Relaxed structures: NbS2

Sheets with different numbers of (0001) layers were taken from layered NbS2, stacked as in the bulk. Each sheet stands free in vacuum, and its atoms and in-plane lattice relaxed.

A sheet of NbS2 (P63/mmc), 1 layer, relaxed in r2SCAN+D3(BJ):
3
Lattice="3.3397 0 0 -1.6699 2.8923 0 0 0 16.1478" pbc="T T F"
S 1.67 0.964 6.521
Nb 0 1.928 8.074
S 1.67 0.964 9.627

A sheet of NbS2 (P63/mmc), 1 layer, relaxed in rVV10:
3
Lattice="3.3748 0 0 -1.6874 2.9226 0 0 0 16.1478" pbc="T T F"
S 1.687 0.974 6.499
Nb 0 1.948 8.074
S 1.687 0.974 9.649

A sheet of NbS2 (P63/mmc), 2 layers, relaxed in r2SCAN+D3(BJ):
6
Lattice="3.3369 0 0 -1.6684 2.8898 0 0 0 22.2889" pbc="T T F"
S 1.668 0.963 6.533
Nb 0 1.927 8.09
S 1.668 0.963 9.638
S 0 1.927 12.651
Nb 1.668 0.963 14.199
S 0 1.927 15.756

A sheet of NbS2 (P63/mmc), 2 layers, relaxed in rVV10:
6
Lattice="3.3743 0 0 -1.6872 2.9222 0 0 0 22.2889" pbc="T T F"
S 1.687 0.974 6.491
Nb 0 1.948 8.069
S 1.687 0.974 9.64
S 0 1.948 12.649
Nb 1.687 0.974 14.22
S 0 1.948 15.798

A sheet of NbS2 (P63/mmc), 4 layers, relaxed in r2SCAN+D3(BJ):
12
Lattice="3.3354 0 0 -1.6677 2.8885 0 0 0 34.5711" pbc="T T F"
S 1.668 0.963 6.559
Nb 0 1.926 8.118
S 1.668 0.963 9.666
S 0 1.926 12.679
Nb 1.668 0.963 14.231
S 0 1.926 15.782
S 1.668 0.963 18.789
Nb 0 1.926 20.341
S 1.668 0.963 21.892
S 0 1.926 24.905
Nb 1.668 0.963 26.453
S 0 1.926 28.012

A sheet of NbS2 (P63/mmc), 4 layers, relaxed in rVV10:
12
Lattice="3.3741 0 0 -1.6871 2.9221 0 0 0 34.5711" pbc="T T F"
S 1.687 0.974 6.483
Nb 0 1.948 8.063
S 1.687 0.974 9.633
S 0 1.948 12.637
Nb 1.687 0.974 14.212
S 0 1.948 15.786
S 1.687 0.974 18.785
Nb 0 1.948 20.359
S 1.687 0.974 21.934
S 0 1.948 24.938
Nb 1.687 0.974 26.509
S 0 1.948 28.088
